Monoclinic AgInSe2O8 from first principles

The starting structure is a calculated one, made by putting other elements into a structure from the Materials Project or the Crystallography Open Database and relaxing it with the learned potential PET-OMat.

r2SCAN: meta-GGA DFT (our DFT code), gave the structure
HSE06: hybrid DFT (VASP), at the r2SCAN geometry

Computing times, on virtual CPUs of a shared AMD EPYC server
Method | k-points | One run
r2SCAN (our DFT code) | 5×5×3 | 43 s on 1 CPU
MS2 (VASP) | 5×5×3 | not given
TASK (VASP) | 5×5×3 | not given
r2SCAN0 (our DFT code) | 3×3×2 | 66 s on 1 CPU
HSE06 (VASP) | 3×3×2 | not given
HSE06+BSE (VASP) | 6×6×4 | not given
One run is the wall time to compute the 12-atom cell from scratch, at fixed geometry with those k-points, plus any analysis of its bands, orbitals and charges, which differs between methods. Semilocal runs correct the energies, forces and stresses of HSE06 (VASP) for a coarse k-mesh, and a single run's time leaves them out. The time of a method with +BSE in its name includes its semilocal bands and screening, but not the run whose gap it borrows.

For the thermal conductivity, force constants were fitted to randomly displaced supercells, with k-meshes of their own, for the phonons' Boltzmann equation with three-phonon, four-phonon and isotope scattering. The crystal is perfect, ordered and at its 0 K volume, and conduction and scattering by electrons are left out. With r2SCAN or PBEsol, half of about 90 measured crystals came within a fifth and nine in ten within a factor of 2, not counting the softest and most anharmonic, for which no value is given. Heat that tunnels between modes is added, by Wigner's formula. Where vibrations are sensitive to thermal motion, as here, PBEsol has typically come out a sixth too low. The HSE06 k-mesh is coarse, which can put its gap about 0.05 eV off.

The crystal is monoclinic (C2/m). Its primitive cell in POSCAR format:
AgInSe2O8
1.0
4.2131 -2.8041 0.1058
4.2131 2.8041 0.1058
-0.0918 0 7.4133
O Se Ag In
8 2 1 1
Direct
0.2494 0.2494 0.4556
0.7506 0.7506 0.5444
0.2727 0.2727 0.0812
0.7273 0.7273 0.9188
0.7608 0.2813 0.7148
0.2392 0.7187 0.2852
0.7187 0.2392 0.2852
0.2813 0.7608 0.7148
0.3623 0.3623 0.2718
0.6377 0.6377 0.7282
0 0 0
0 0 0.5

Property | Method and value
Band gap (eV) | r2SCAN gives 1.50, HSE06 gives 2.77
Formation energy (eV/atom) | r2SCAN gives −0.882
Volume per atom (Å³) | r2SCAN gives 14.60
Mean lattice thermal conductivity at 300 K (W/(m K)) | r2SCAN gives 1.11

In r2SCAN the gap is indirect; the valence edge is mainly Ag d and O p. r2SCAN0 typically makes a semiconductor's gap 0.7 eV too wide. The hybrid r2SCAN0 in our DFT code disagrees on the band gap, giving 3.87 eV. PBEsol in our DFT code disagrees on the band gap, giving 0.67 eV. Excitons were added by the Bethe-Salpeter equation (HSE06+BSE, in VASP), on r2SCAN bands moved rigidly to the gap of HSE06. In tests, such excitons' binding energies lay 10 to 90% above those of published calculations. The ions are held still. In a polar crystal their screening weakens the real binding, at times severalfold if it is well under 1 eV. In HSE06+BSE, the lowest direct exciton's binding energy is 0.61 eV. The binding energy counts from the smallest direct gap, and that exciton is dark or weak.

At 0 K, r2SCAN finds no imaginary vibration at the zone centre.